Relaxed structures: Li2CdSnBr6

In Li2CdSnBr6, every Sn atom was replaced by Ge or Pb. Each began in the structure of Li2CdSnBr6, and the atoms and the lattice relaxed within its symmetry.

Li2CdSnBr6 (R3), relaxed in r2SCAN (our DFT code):
{"group": "R3", "cell": {"a": 7.044, "c": 19.329}, "sites": [["Br", "9b", 0.0154, 0.3386, 0.5707], ["Br", "9b", 0.0467, 0.7004, 0.0667], ["Cd", "3a", 0, 0, 0.3044], ["Li", "3a", 0, 0, 0.4966], ["Li", "3a", 0, 0, 0.9966], ["Sn", "3a", 0, 0, 0.8026]]}

Li2CdSnBr6 (R3), relaxed in optB88-vdW (CP2K):
{"group": "R3", "cell": {"a": 7.102, "c": 19.2}, "sites": [["Br", "9b", 0.022, 0.3354, 0.5726], ["Br", "9b", 0.0561, 0.7121, 0.0683], ["Cd", "3a", 0, 0, 0.3001], ["Li", "3a", 0, 0, 0.4979], ["Li", "3a", 0, 0, 0.9953], ["Sn", "3a", 0, 0, 0.7964]]}

Li2CdGeBr6 (R3), relaxed in PBEsol (our DFT code):
{"group": "R3", "cell": {"a": 6.829, "c": 18.806}, "sites": [["Br", "9b", 0.0225, 0.3446, 0.5693], ["Br", "9b", 0.0255, 0.6781, 0.0682], ["Cd", "3a", 0, 0, 0.3045], ["Ge", "3a", 0, 0, 0.8069], ["Li", "3a", 0, 0, 0.4931], ["Li", "3a", 0, 0, 0.9952]]}

Li2CdGeBr6 (R3), relaxed in optB88-vdW (CP2K):
{"group": "R3", "cell": {"a": 6.956, "c": 19.013}, "sites": [["Br", "9b", 0.0075, 0.3595, 0.7626], ["Br", "9b", 0.0122, 0.6483, 0.2644], ["Cd", "3a", 0, 0, 0.7001], ["Ge", "3a", 0, 0, 0.1985], ["Li", "3a", 0, 0, 0.004], ["Li", "3a", 0, 0, 0.5041]]}

Li2CdPbBr6 (R3), relaxed in PBEsol (our DFT code):
{"group": "R3", "cell": {"a": 6.993, "c": 19.131}, "sites": [["Br", "9b", 0.0168, 0.3361, 0.5725], ["Br", "9b", 0.0561, 0.7113, 0.0675], ["Cd", "3a", 0, 0, 0.3037], ["Li", "3a", 0, 0, 0.4956], ["Li", "3a", 0, 0, 0.9934], ["Pb", "3a", 0, 0, 0.7997]]}

Li2CdPbBr6 (R3), relaxed in optB88-vdW (CP2K):
{"group": "R3", "cell": {"a": 7.135, "c": 19.231}, "sites": [["Br", "9b", 0.0213, 0.334, 0.5732], ["Br", "9b", 0.0631, 0.7194, 0.0683], ["Cd", "3a", 0, 0, 0.2998], ["Li", "3a", 0, 0, 0.4987], ["Li", "3a", 0, 0, 0.9952], ["Pb", "3a", 0, 0, 0.794]]}

Li2CdGeBr6 (R3), held on the lattice of Li2CdSnBr6, relaxed in r2SCAN (our DFT code):
{"group": "R3", "cell": {"a": 7.044, "c": 19.33}, "sites": [["Br", "9b", 0.0005, 0.3151, 0.0983], ["Br", "9b", 0.0011, 0.6891, 0.5995], ["Cd", "3a", 0, 0, 0.6955], ["Ge", "3a", 0, 0, 0.1946], ["Li", "3a", 0, 0, 0.0025], ["Li", "3a", 0, 0, 0.502]]}

Li2CdGeBr6 (R3), held on the lattice of Li2CdSnBr6, relaxed in PBEsol (our DFT code):
{"group": "R3", "cell": {"a": 6.961, "c": 19.091}, "sites": [["Br", "9b", 0.0213, 0.3521, 0.5687], ["Br", "9b", 0.0248, 0.6706, 0.0677], ["Cd", "3a", 0, 0, 0.3049], ["Ge", "3a", 0, 0, 0.8073], ["Li", "3a", 0, 0, 0.4941], ["Li", "3a", 0, 0, 0.9969]]}

Li2CdGeBr6 (R3), held on the lattice of Li2CdSnBr6, relaxed in optB88-vdW (CP2K):
{"group": "R3", "cell": {"a": 7.102, "c": 19.201}, "sites": [["Br", "9b", 0.0243, 0.3467, 0.5702], ["Br", "9b", 0.0293, 0.6778, 0.0683], ["Cd", "3a", 0, 0, 0.2995], ["Ge", "3a", 0, 0, 0.8005], ["Li", "3a", 0, 0, 0.499], ["Li", "3a", 0, 0, 0.998]]}
